Relaxed structures: YAlN2

Biaxial strain was applied to YAlN2 in the (0001) plane. Positive strain is tensile. Indices refer to the conventional cell of the ordered crystal (P3m1). The atoms and the rest of the lattice relaxed, so that the only stress is the imposed one.

YAlN2 (P3m1), -2% biaxial strain in the (0001) plane, relaxed in PBEsol (Quantum ESPRESSO):
{"group": "P3m1", "cell": {"a": 3.39, "c": 5.551}, "sites": [["Al", "1a", 0, 0, 0.9915], ["N", "1a", 0, 0, 0.656], ["N", "1c", "2/3", "1/3", 0.085], ["Y", "1c", "2/3", "1/3", 0.5039]]}

YAlN2 (P3m1), -2% biaxial strain in the (0001) plane, relaxed in LDA (VASP):
{"group": "P3m1", "cell": {"a": 3.364, "c": 5.518}, "sites": [["Al", "1a", 0, 0, 0.9918], ["N", "1a", 0, 0, 0.6567], ["N", "1c", "2/3", "1/3", 0.0849], ["Y", "1c", "2/3", "1/3", 0.503]]}

YAlN2 (P3m1), -1% biaxial strain in the (0001) plane, relaxed in PBEsol (Quantum ESPRESSO):
{"group": "P3m1", "cell": {"a": 3.425, "c": 5.497}, "sites": [["Al", "1a", 0, 0, 0.9922], ["N", "1a", 0, 0, 0.6538], ["N", "1c", "2/3", "1/3", 0.0836], ["Y", "1c", "2/3", "1/3", 0.5068]]}

YAlN2 (P3m1), -1% biaxial strain in the (0001) plane, relaxed in LDA (VASP):
{"group": "P3m1", "cell": {"a": 3.398, "c": 5.463}, "sites": [["Al", "1a", 0, 0, 0.9925], ["N", "1a", 0, 0, 0.6544], ["N", "1c", "2/3", "1/3", 0.0834], ["Y", "1c", "2/3", "1/3", 0.506]]}

YAlN2 (P3m1), +1% biaxial strain in the (0001) plane, relaxed in PBEsol (Quantum ESPRESSO):
{"group": "P3m1", "cell": {"a": 3.494, "c": 5.377}, "sites": [["Al", "1a", 0, 0, 0.9941], ["N", "1a", 0, 0, 0.6486], ["N", "1c", "2/3", "1/3", 0.0802], ["Y", "1c", "2/3", "1/3", 0.5135]]}

YAlN2 (P3m1), +1% biaxial strain in the (0001) plane, relaxed in LDA (VASP):
{"group": "P3m1", "cell": {"a": 3.467, "c": 5.341}, "sites": [["Al", "1a", 0, 0, 0.9945], ["N", "1a", 0, 0, 0.6492], ["N", "1c", "2/3", "1/3", 0.0799], ["Y", "1c", "2/3", "1/3", 0.5129]]}

YAlN2 (P3m1), +2% biaxial strain in the (0001) plane, relaxed in PBEsol (Quantum ESPRESSO):
{"group": "P3m1", "cell": {"a": 3.529, "c": 5.311}, "sites": [["Al", "1a", 0, 0, 0.9953], ["N", "1a", 0, 0, 0.6457], ["N", "1c", "2/3", "1/3", 0.0782], ["Y", "1c", "2/3", "1/3", 0.5173]]}

YAlN2 (P3m1), +2% biaxial strain in the (0001) plane, relaxed in LDA (VASP):
{"group": "P3m1", "cell": {"a": 3.501, "c": 5.274}, "sites": [["Al", "1a", 0, 0, 0.9957], ["N", "1a", 0, 0, 0.6462], ["N", "1c", "2/3", "1/3", 0.0778], ["Y", "1c", "2/3", "1/3", 0.5167]]}

YAlN2 (P3m1), +2% biaxial strain in the (0001) plane, other dimensions held, relaxed in PBEsol (Quantum ESPRESSO):
{"group": "P3m1", "cell": {"a": 3.529, "c": 5.439}, "sites": [["Al", "1a", 0, 0, 0.9924], ["N", "1a", 0, 0, 0.6485], ["N", "1c", "2/3", "1/3", 0.0812], ["Y", "1c", "2/3", "1/3", 0.5143]]}

YAlN2 (P3m1), +2% biaxial strain in the (0001) plane, other dimensions held, relaxed in LDA (VASP):
{"group": "P3m1", "cell": {"a": 3.501, "c": 5.404}, "sites": [["Al", "1a", 0, 0, 0.9928], ["N", "1a", 0, 0, 0.649], ["N", "1c", "2/3", "1/3", 0.081], ["Y", "1c", "2/3", "1/3", 0.5136]]}
